Relaxed structures: NaLiW2O4

A uniaxial stress strained NaLiW2O4 along [010]. Positive strain is tensile. Indices refer to the conventional cell of the ordered crystal (C2/m). On the hexagonal axes of the simpler crystal in which Li and Na aren't told apart, [010] is of the type <11-20>. The atoms and the rest of the lattice relaxed, so that the only stress is the imposed one.

NaLiW2O4 (C2/m), +1.5% uniaxial strain along [010], relaxed in PBEsol (VASP):
{"group": "C2/m", "cell": {"a": 11.196, "b": 2.861, "c": 5.055, "beta": 97.31}, "sites": [["Li", "2c", 0, 0, 0.5], ["Na", "2b", 0, 0.5, 0], ["O", "4i", 0.117, 0.5, 0.3945], ["O", "4i", 0.146, 0, 0.891], ["W", "4i", 0.2457, 0, 0.284]]}

NaLiW2O4 (C2/m), +3% uniaxial strain along [010], relaxed in PBEsol (VASP):
{"group": "C2/m", "cell": {"a": 11.162, "b": 2.903, "c": 5.031, "beta": 96.99}, "sites": [["Li", "2c", 0, 0, 0.5], ["Na", "2b", 0, 0.5, 0], ["O", "4i", 0.1172, 0.5, 0.3942], ["O", "4i", 0.146, 0, 0.8901], ["W", "4i", 0.2457, 0, 0.2839]]}

NaLiW2O4 (C2/m), +4.5% uniaxial strain along [010], relaxed in PBEsol (VASP):
{"group": "C2/m", "cell": {"a": 11.124, "b": 2.945, "c": 5.008, "beta": 96.7}, "sites": [["Li", "2c", 0, 0, 0.5], ["Na", "2b", 0, 0.5, 0], ["O", "4i", 0.1173, 0.5, 0.3937], ["O", "4i", 0.146, 0, 0.8892], ["W", "4i", 0.2457, 0, 0.2839]]}

NaLiW2O4 (C2/m), +4.5% uniaxial strain along [010], other dimensions held, relaxed in PBEsol (VASP):
{"group": "C2/m", "cell": {"a": 11.235, "b": 2.945, "c": 5.074, "beta": 97.52}, "sites": [["Li", "2c", 0, 0, 0.5], ["Na", "2b", 0, 0.5, 0], ["O", "4i", 0.1182, 0.5, 0.3924], ["O", "4i", 0.1479, 0, 0.8884], ["W", "4i", 0.2456, 0, 0.285]]}
